Relaxed structures: Cs2SiSe4

In Cs2SiSe4, every Se atom was replaced by S or Te. Each began in the structure of Cs2SiSe4, and the atoms and the lattice relaxed within its symmetry.

Cs2SiSe4 (C2/m), relaxed in PBEsol (GPAW):
{"group": "C2/m", "cell": {"a": 15.129, "b": 7.546, "c": 10.01, "beta": 121.81}, "sites": [["Cs", "4i", 0.092, 0.5, 0.8571], ["Cs", "4i", 0.1585, 0, 0.2849], ["Se", "4i", 0.125, 0, 0.8935], ["Se", "4i", 0.1884, 0.5, 0.2722], ["Se", "8j", 0.0894, 0.2468, 0.537], ["Si", "4i", 0.1549, 0, 0.6999]]}

Cs2SiS4 (C2/m), held on the lattice of Cs2SiSe4, relaxed in PBEsol (GPAW):
{"group": "C2/m", "cell": {"a": 15.136, "b": 7.547, "c": 10.017, "beta": 121.82}, "sites": [["Cs", "4i", 0.1018, 0.5, 0.8609], ["Cs", "4i", 0.1644, 0, 0.3047], ["S", "4i", 0.1171, 0, 0.8761], ["S", "4i", 0.205, 0.5, 0.2692], ["S", "8j", 0.0798, 0.2307, 0.5387], ["Si", "4i", 0.1467, 0, 0.6967]]}
